Relaxed structures: MgHgS2

In MgHgS2, every Mg atom was replaced by Be or Cd. Each began in the structure of MgHgS2, and the atoms and the lattice relaxed within its symmetry.

MgHgS2 (Cm), relaxed in N12 (VASP):
{"group": "Cm", "cell": {"a": 13.49, "b": 4.083, "c": 6.982, "beta": 100.33}, "sites": [["Hg", "2a", 0.0038, 0.5, 0.5063], ["Hg", "2a", 0.2487, 0.5, 0.2369], ["Mg", "2a", 0.2545, 0, 0.7513], ["Mg", "2a", 0.4998, 0.5, 0.9993], ["S", "2a", 0.0562, 0.5, 0.1725], ["S", "2a", 0.0725, 0, 0.7058], ["S", "2a", 0.3116, 0, 0.4423], ["S", "2a", 0.3176, 0.5, 0.9194]]}

MgHgS2 (Cm), relaxed in LDA (CP2K):
{"group": "Cm", "cell": {"a": 13.479, "b": 4.088, "c": 6.94, "beta": 100.5}, "sites": [["Hg", "2a", 0.0029, 0.5, 0.5101], ["Hg", "2a", 0.25, 0.5, 0.2354], ["Mg", "2a", 0.0004, 0, 0.0053], ["Mg", "2a", 0.2528, 0, 0.7454], ["S", "2a", 0.0596, 0.5, 0.1819], ["S", "2a", 0.0694, 0, 0.7027], ["S", "2a", 0.3129, 0, 0.434], ["S", "2a", 0.3168, 0.5, 0.9191]]}

BeHgS2 (Cm), relaxed in N12 (VASP):
{"group": "Cm", "cell": {"a": 12.323, "b": 3.659, "c": 6.715, "beta": 98.06}, "sites": [["Be", "2a", 0.0025, 0, 0.0145], ["Be", "2a", 0.2409, 0.5, 0.2403], ["Hg", "2a", 0.2543, 0, 0.7795], ["Hg", "2a", 0.4919, 0, 0.4923], ["S", "2a", 0.1743, 0, 0.1019], ["S", "2a", 0.1978, 0.5, 0.5253], ["S", "2a", 0.4111, 0.5, 0.2544], ["S", "2a", 0.4625, 0, 0.8579]]}

CdHgS2 (Cm), relaxed in N12 (VASP):
{"group": "Cm", "cell": {"a": 13.767, "b": 4.153, "c": 7.178, "beta": 100.06}, "sites": [["Cd", "2a", 0.0021, 0, 0.9986], ["Cd", "2a", 0.2526, 0, 0.7492], ["Hg", "2a", 0.0014, 0.5, 0.4997], ["Hg", "2a", 0.2509, 0.5, 0.2449], ["S", "2a", 0.0626, 0.5, 0.183], ["S", "2a", 0.0663, 0, 0.6895], ["S", "2a", 0.3133, 0, 0.4368], ["S", "2a", 0.3155, 0.5, 0.9322]]}

CdHgS2 (Cm), relaxed in LDA (CP2K):
{"group": "Cm", "cell": {"a": 13.644, "b": 4.117, "c": 7.11, "beta": 100.09}, "sites": [["Cd", "2a", 0.0017, 0, 0.9994], ["Cd", "2a", 0.252, 0, 0.7478], ["Hg", "2a", 0.0019, 0.5, 0.4996], ["Hg", "2a", 0.2516, 0.5, 0.2462], ["S", "2a", 0.0636, 0.5, 0.1849], ["S", "2a", 0.0651, 0, 0.6878], ["S", "2a", 0.3141, 0, 0.4351], ["S", "2a", 0.3147, 0.5, 0.933]]}

CdHgS2 (Cm), held on the lattice of MgHgS2, relaxed in HSE06 (our DFT code):
{"group": "Cm", "cell": {"a": 13.592, "b": 4.113, "c": 7.045, "beta": 100.29}, "sites": [["Cd", "2a", 0.0015, 0, 0], ["Cd", "2a", 0.252, 0, 0.7482], ["Hg", "2a", 0.002, 0.5, 0.5004], ["Hg", "2a", 0.2515, 0.5, 0.2459], ["S", "2a", 0.0634, 0.5, 0.1841], ["S", "2a", 0.0654, 0, 0.6884], ["S", "2a", 0.314, 0, 0.4351], ["S", "2a", 0.3149, 0.5, 0.9319]]}

CdHgS2 (Cm), held on the lattice of MgHgS2, relaxed in PBEsol (our DFT code):
{"group": "Cm", "cell": {"a": 13.534, "b": 4.102, "c": 6.987, "beta": 100.42}, "sites": [["Cd", "2a", 0.0015, 0, 0.0005], ["Cd", "2a", 0.2524, 0, 0.748], ["Hg", "2a", 0.0019, 0.5, 0.5021], ["Hg", "2a", 0.2509, 0.5, 0.2452], ["S", "2a", 0.0629, 0.5, 0.1839], ["S", "2a", 0.066, 0, 0.6892], ["S", "2a", 0.314, 0, 0.4342], ["S", "2a", 0.3151, 0.5, 0.9307]]}

CdHgS2 (Cm), held on the lattice of MgHgS2, relaxed in r2SCAN (our DFT code):
{"group": "Cm", "cell": {"a": 13.597, "b": 4.114, "c": 7.047, "beta": 100.29}, "sites": [["Cd", "2a", 0.0016, 0, 0.0012], ["Cd", "2a", 0.2522, 0, 0.7472], ["Hg", "2a", 0.0018, 0.5, 0.5023], ["Hg", "2a", 0.2512, 0.5, 0.2439], ["S", "2a", 0.063, 0.5, 0.1847], ["S", "2a", 0.0659, 0, 0.6903], ["S", "2a", 0.3138, 0, 0.4342], ["S", "2a", 0.3152, 0.5, 0.9301]]}

CdHgS2 (Cm), held on the lattice of MgHgS2, relaxed in N12 (VASP):
{"group": "Cm", "cell": {"a": 13.489, "b": 4.083, "c": 6.982, "beta": 100.32}, "sites": [["Cd", "2a", 0.0019, 0, 0], ["Cd", "2a", 0.2526, 0, 0.7489], ["Hg", "2a", 0.0014, 0.5, 0.5018], ["Hg", "2a", 0.2508, 0.5, 0.2443], ["S", "2a", 0.0625, 0.5, 0.1833], ["S", "2a", 0.0665, 0, 0.6899], ["S", "2a", 0.3134, 0, 0.4352], ["S", "2a", 0.3156, 0.5, 0.9307]]}
